Crystal record: Ge2Sb4SeTe7 (Cm)

The starting structure is that of GeSb2Te4 (R3m), with 1/8 of the Te replaced by Se in one ordered arrangement.

Quantum ESPRESSO relaxed the cell in rev-vdW-DF2, with GBRV 1.5 ultrasoft PBE pseudopotentials, cutoffs of 40 Ry for the orbitals and 320 Ry for the density, and Gaussian smearing of 0.02 eV. That geometry also served for the hybrid HSE06 (VASP) and GLLB-SC (GPAW).

Computing times, on virtual CPUs of a shared server
Method | k-points | One run
rev-vdW-DF2 (Quantum ESPRESSO) | 6×4×6 | 6.8 min on 16 CPUs
GLLB-SC (GPAW) | 6×4×6 | not given
HSE06 (VASP) | 3×2×3 | not given
One run is the wall time to compute the 14-atom cell from scratch, at fixed geometry with those k-points, plus any analysis of its bands, orbitals and charges, which differs between methods.

The HSE06 k-mesh misses a band edge, which was reached by a step of 0.14 eV along the rev-vdW-DF2 bands. Spin-orbit coupling is left out of the properties listed below, though the crystal holds Sb and Te.

Property | Method and value
Band gap (eV) | rev-vdW-DF2 gives 0.25, HSE06 gives 0.42, GLLB-SC gives 0.42
Formation energy (eV/atom) | rev-vdW-DF2 gives −0.119
Volume per atom (Å³) | rev-vdW-DF2 gives 30.48
Harmonic-mean hole mass (m_e) | GLLB-SC gives 0.30

The rev-vdW-DF2 gap is so narrow that the bands may be crossed or inverted.

The crystal is monoclinic (Cm). Its primitive cell in POSCAR format:
Ge2Sb4SeTe7
1.0
0 4.2507 0
-0.6577 0 7.3405
13.6785 -2.1253 -0.0099
Ge Se Sb Te
2 1 4 7
Direct
0.8522 0.2692 0.7044
0.3519 0.7964 0.7038
0.8067 0.9363 0.6134
0.6447 0.215 0.2895
0.4955 0.5009 0.9909
0.1432 0.715 0.2864
0.9951 0.9983 0.9902
0.3014 0.4317 0.6029
0.2078 0.066 0.4156
0.0676 0.355 0.1352
0.4303 0.144 0.8606
0.707 0.5724 0.414
0.5671 0.8566 0.1342
0.9295 0.6432 0.859